Relaxed structures: Ag2Al

In Ag2Al, one Ag atom in 16 (next to 12 Ag) was replaced by Cu, In or Pt. All runs used one cell of 24 atoms, in which the atoms and the lattice relaxed.

Ag2Al (P4/nmm), relaxed in r2SCAN:
{"group": "P4/nmm", "origin": 2, "cell": {"a": 2.883, "c": 12.141}, "sites": [["Ag", "2c", 0.25, 0.25, 0.0851], ["Ag", "2c", 0.25, 0.25, 0.7401], ["Al", "2c", 0.25, 0.25, 0.4191]]}

Ag2Al (P4/nmm), relaxed in PBEsol:
{"group": "P4/nmm", "origin": 2, "cell": {"a": 2.864, "c": 12.037}, "sites": [["Ag", "2c", 0.25, 0.25, 0.0842], ["Ag", "2c", 0.25, 0.25, 0.7431], ["Al", "2c", 0.25, 0.25, 0.4148]]}

Ag2Al (P4/nmm), relaxed in HSE06:
{"group": "P4/nmm", "origin": 2, "cell": {"a": 2.908, "c": 12.211}, "sites": [["Ag", "2c", 0.25, 0.25, 0.0852], ["Ag", "2c", 0.25, 0.25, 0.74], ["Al", "2c", 0.25, 0.25, 0.4197]]}

Ag2Al (P4/nmm), relaxed in HISS:
{"group": "P4/nmm", "origin": 2, "cell": {"a": 2.929, "c": 12.004}, "sites": [["Ag", "2c", 0.25, 0.25, 0.0855], ["Ag", "2c", 0.25, 0.25, 0.7387], ["Al", "2c", 0.25, 0.25, 0.4225]]}

Cu substituting for Ag (next to 12 Ag) in Ag2Al (P4/nmm), 1 in 16, relaxed in r2SCAN:
{"group": "I4mm", "cell": {"a": 5.745, "c": 24.133}, "sites": [["Ag", "2a", 0, 0, 0.3717], ["Ag", "2a", 0, 0, 0.5425], ["Ag", "2a", 0, 0, 0.8703], ["Ag", "4b", 0, 0.5, 0.0427], ["Ag", "4b", 0, 0.5, 0.3711], ["Ag", "8c", 0.2467, 0.2467, 0.9594], ["Ag", "8c", 0.2472, 0.2472, 0.128], ["Al", "2a", 0, 0, 0.209], ["Al", "2a", 0, 0, 0.7081], ["Al", "4b", 0, 0.5, 0.2086], ["Al", "8c", 0.2499, 0.2499, 0.2905], ["Cu", "2a", 0, 0, 0.0417]]}

Cu substituting for Ag (next to 12 Ag) in Ag2Al (P4/nmm), 1 in 16, relaxed in PBEsol:
{"group": "I4mm", "cell": {"a": 5.697, "c": 24.047}, "sites": [["Ag", "2a", 0, 0, 0.3732], ["Ag", "2a", 0, 0, 0.542], ["Ag", "2a", 0, 0, 0.8719], ["Ag", "4b", 0, 0.5, 0.0422], ["Ag", "4b", 0, 0.5, 0.3727], ["Ag", "8c", 0.2469, 0.2469, 0.9597], ["Ag", "8c", 0.2473, 0.2473, 0.1265], ["Al", "2a", 0, 0, 0.2067], ["Al", "2a", 0, 0, 0.7057], ["Al", "4b", 0, 0.5, 0.2062], ["Al", "8c", 0.2499, 0.2499, 0.293], ["Cu", "2a", 0, 0, 0.0413]]}

Cu substituting for Ag (next to 12 Ag) in Ag2Al (P4/nmm), 1 in 16, relaxed in HSE06:
{"group": "I4mm", "cell": {"a": 5.807, "c": 24.179}, "sites": [["Ag", "2a", 0, 0, 0.3714], ["Ag", "2a", 0, 0, 0.5426], ["Ag", "2a", 0, 0, 0.8701], ["Ag", "4b", 0, 0.5, 0.0428], ["Ag", "4b", 0, 0.5, 0.3709], ["Ag", "8c", 0.247, 0.247, 0.9592], ["Ag", "8c", 0.2474, 0.2474, 0.1284], ["Al", "2a", 0, 0, 0.2094], ["Al", "2a", 0, 0, 0.7087], ["Al", "4b", 0, 0.5, 0.209], ["Al", "8c", 0.2499, 0.2499, 0.2901], ["Cu", "2a", 0, 0, 0.0419]]}

In substituting for Ag (next to 12 Ag) in Ag2Al (P4/nmm), 1 in 16, relaxed in r2SCAN:
{"group": "I4mm", "cell": {"a": 5.736, "c": 24.788}, "sites": [["Ag", "2a", 0, 0, 0.3695], ["Ag", "2a", 0, 0, 0.5426], ["Ag", "2a", 0, 0, 0.8694], ["Ag", "4b", 0, 0.5, 0.0429], ["Ag", "4b", 0, 0.5, 0.3696], ["Ag", "8c", 0.2482, 0.2482, 0.456], ["Ag", "8c", 0.249, 0.249, 0.631], ["Al", "2a", 0, 0, 0.2102], ["Al", "2a", 0, 0, 0.71], ["Al", "4b", 0, 0.5, 0.21], ["Al", "8c", 0.25, 0.25, 0.291], ["In", "2a", 0, 0, 0.0412]]}

In substituting for Ag (next to 12 Ag) in Ag2Al (P4/nmm), 1 in 16, relaxed in PBEsol:
{"group": "I4mm", "cell": {"a": 5.701, "c": 24.561}, "sites": [["Ag", "2a", 0, 0, 0.3708], ["Ag", "2a", 0, 0, 0.5422], ["Ag", "2a", 0, 0, 0.8711], ["Ag", "4b", 0, 0.5, 0.0424], ["Ag", "4b", 0, 0.5, 0.3711], ["Ag", "8c", 0.2481, 0.2481, 0.4565], ["Ag", "8c", 0.2488, 0.2488, 0.6295], ["Al", "2a", 0, 0, 0.2081], ["Al", "2a", 0, 0, 0.7081], ["Al", "4b", 0, 0.5, 0.2078], ["Al", "8c", 0.25, 0.25, 0.2931], ["In", "2a", 0, 0, 0.0407]]}

In substituting for Ag (next to 12 Ag) in Ag2Al (P4/nmm), 1 in 16, relaxed in HSE06:
{"group": "I4mm", "cell": {"a": 5.794, "c": 24.831}, "sites": [["Ag", "2a", 0, 0, 0.3691], ["Ag", "2a", 0, 0, 0.5428], ["Ag", "2a", 0, 0, 0.8687], ["Ag", "4b", 0, 0.5, 0.043], ["Ag", "4b", 0, 0.5, 0.3692], ["Ag", "8c", 0.2485, 0.2485, 0.456], ["Ag", "8c", 0.2491, 0.2491, 0.6314], ["Al", "2a", 0, 0, 0.2111], ["Al", "2a", 0, 0, 0.711], ["Al", "4b", 0, 0.5, 0.211], ["Al", "8c", 0.2498, 0.2498, 0.2901], ["In", "2a", 0, 0, 0.0412]]}

Pt substituting for Ag (next to 12 Ag) in Ag2Al (P4/nmm), 1 in 16, relaxed in r2SCAN:
{"group": "I4mm", "cell": {"a": 5.732, "c": 24.365}, "sites": [["Ag", "2a", 0, 0, 0.3715], ["Ag", "2a", 0, 0, 0.5427], ["Ag", "2a", 0, 0, 0.8702], ["Ag", "4b", 0, 0.5, 0.0426], ["Ag", "4b", 0, 0.5, 0.3704], ["Ag", "8c", 0.2482, 0.2482, 0.1289], ["Ag", "8c", 0.2488, 0.2488, 0.9585], ["Al", "2a", 0, 0, 0.2094], ["Al", "2a", 0, 0, 0.7072], ["Al", "4b", 0, 0.5, 0.209], ["Al", "8c", 0.2497, 0.2497, 0.7908], ["Pt", "2a", 0, 0, 0.0424]]}

Pt substituting for Ag (next to 12 Ag) in Ag2Al (P4/nmm), 1 in 16, relaxed in PBEsol:
{"group": "I4mm", "cell": {"a": 5.689, "c": 24.23}, "sites": [["Ag", "2a", 0, 0, 0.3728], ["Ag", "2a", 0, 0, 0.5423], ["Ag", "2a", 0, 0, 0.8717], ["Ag", "4b", 0, 0.5, 0.0421], ["Ag", "4b", 0, 0.5, 0.3719], ["Ag", "8c", 0.2483, 0.2483, 0.1275], ["Ag", "8c", 0.2489, 0.2489, 0.9588], ["Al", "2a", 0, 0, 0.2072], ["Al", "2a", 0, 0, 0.7052], ["Al", "4b", 0, 0.5, 0.2071], ["Al", "8c", 0.2499, 0.2499, 0.7928], ["Pt", "2a", 0, 0, 0.042]]}

Pt substituting for Ag (next to 12 Ag) in Ag2Al (P4/nmm), 1 in 16, relaxed in HSE06:
{"group": "I4mm", "cell": {"a": 5.817, "c": 24.163}, "sites": [["Ag", "2a", 0, 0, 0.3716], ["Ag", "2a", 0, 0, 0.5428], ["Ag", "2a", 0, 0, 0.8701], ["Ag", "4b", 0, 0.5, 0.0427], ["Ag", "4b", 0, 0.5, 0.3701], ["Ag", "8c", 0.2476, 0.2476, 0.1288], ["Ag", "8c", 0.2482, 0.2482, 0.9588], ["Al", "2a", 0, 0, 0.2099], ["Al", "2a", 0, 0, 0.7073], ["Al", "4b", 0, 0.5, 0.2095], ["Al", "8c", 0.2494, 0.2494, 0.7901], ["Pt", "2a", 0, 0, 0.0426]]}

Pt substituting for Ag (next to 12 Ag) in Ag2Al (P4/nmm), 1 in 16, relaxed in HISS:
{"group": "I4mm", "cell": {"a": 5.822, "c": 24.064}, "sites": [["Ag", "2a", 0, 0, 0.3713], ["Ag", "2a", 0, 0, 0.5429], ["Ag", "2a", 0, 0, 0.8699], ["Ag", "4b", 0, 0.5, 0.0429], ["Ag", "4b", 0, 0.5, 0.3697], ["Ag", "8c", 0.2476, 0.2476, 0.1291], ["Ag", "8c", 0.2481, 0.2481, 0.9587], ["Al", "2a", 0, 0, 0.2108], ["Al", "2a", 0, 0, 0.7081], ["Al", "4b", 0, 0.5, 0.2103], ["Al", "8c", 0.2491, 0.2491, 0.7893], ["Pt", "2a", 0, 0, 0.0427]]}
